Orthorhombic YTiB4 from first principles

This crystal was derived from YB2 (P6/mmm) by making a 1 + 1 superlattice of Y and Ti (10-10) planes.

We optimised the atoms and lattice with plane-wave r2SCAN in our DFT code, keeping the symmetry. For comparison we relaxed it with PBEsol (our DFT code).

Computing times, on virtual CPUs of a shared Intel Xeon server
Method | k-points | One run
r2SCAN (our DFT code) | 12×11×7 | 2.1 min on 1 CPU
PBEsol (our DFT code) | 12×11×7 | 81 s on 1 CPU
MS2 (GPAW) | 12×11×7 | not given
MS0 (VASP) | 12×11×7 | not given
HSE06 (our DFT code) | 11×10×7 | 91 s on 4 CPUs
HSEsol (our DFT code) | 11×10×7 | 88 s on 4 CPUs
RPA@r2SCAN (VASP) | n/a | not given
PBEsol+DMFT (w2dynamics) | 12×10×6 | not given
One run is the wall time to compute the 6-atom cell from scratch, at fixed geometry with those k-points, plus any analysis of its bands, orbitals and charges, which differs between methods. The RPA's time for a cell covers about twenty starts of its program, on the primitive cell and several k-meshes, which count as one run. DMFT's k-points and times are for primitive cells, which can have fewer atoms, and one run covers its bands and all the iterations of its loop.

The plasma energy is the unscreened one, from the bands' slopes on the Fermi surface, which was sampled on a fine grid of its own, and not on the k-mesh. It is not the plasmon's energy, which is shifted by transitions between bands. Among metals that have been measured, Drude fits to optical data mostly come within 10% of such values for simple and noble metals. They are up to about 40% lower for transition metals and their compounds, and lower still for strongly correlated ones. The mean over directions is a root mean square. The resistivity is only the part that phonons cause in a perfect, ordered crystal, by the Boltzmann equation with harmonic phonons and no thermal expansion. In tests, half of 74 compounds measured 1.1 to 2 times r2SCAN's value, or 1.2 to 2.1 times PBEsol's, in part from their defects. A quarter measured more, carbides often several times as much, and a few about a third less than was computed. The mean over directions is the inverse of the mean conductivity, and is near a polycrystal's value.

Property | Method and value
Formation energy (eV/atom) | r2SCAN gives −0.779, PBEsol gives −0.781
Volume per atom (Å³) | r2SCAN gives 10.36, PBEsol gives 10.11
Resistivity from phonons at 300 K (mean over directions), in μΩ cm | r2SCAN gives 16.2, PBEsol gives 13.7
Drude plasma energy (mean over directions), in eV | r2SCAN gives 4.34, PBEsol gives 4.39

It has no band gap in r2SCAN, and the states at the Fermi level are mainly Ti d and Y d. It has none in HSE06 or HSEsol either. Dynamical mean-field theory (PBEsol+DMFT in w2dynamics; U = 3.7 eV and J = 0.57 eV on Ti d) describes the paramagnet at 600 K. Such results depend on U and J. The paramagnet is a Fermi liquid. It has a mass enhancement of 1.1 and no large unscreened d moment.

At 0 K, r2SCAN finds no imaginary vibration in a supercell of 192 atoms. The RPA's numerical error is about 5 meV per atom in a crystal with a clear gap and 15 in one without, or at times three times that, so it doesn't resolve smaller differences. In RPA@r2SCAN (VASP), at the r2SCAN geometry, this crystal's formation energy from the elements is −0.769 eV/atom.

The crystal is orthorhombic, Pmmm (No. 47), with a = 3.152 Å, b = 3.538 Å, c = 5.571 Å. Its sites are B 2t (1/2, 1/2, 0.155), 2r (0, 1/2, 0.308); Ti 1a (0, 0, 0); Y 1d (1/2, 0, 1/2).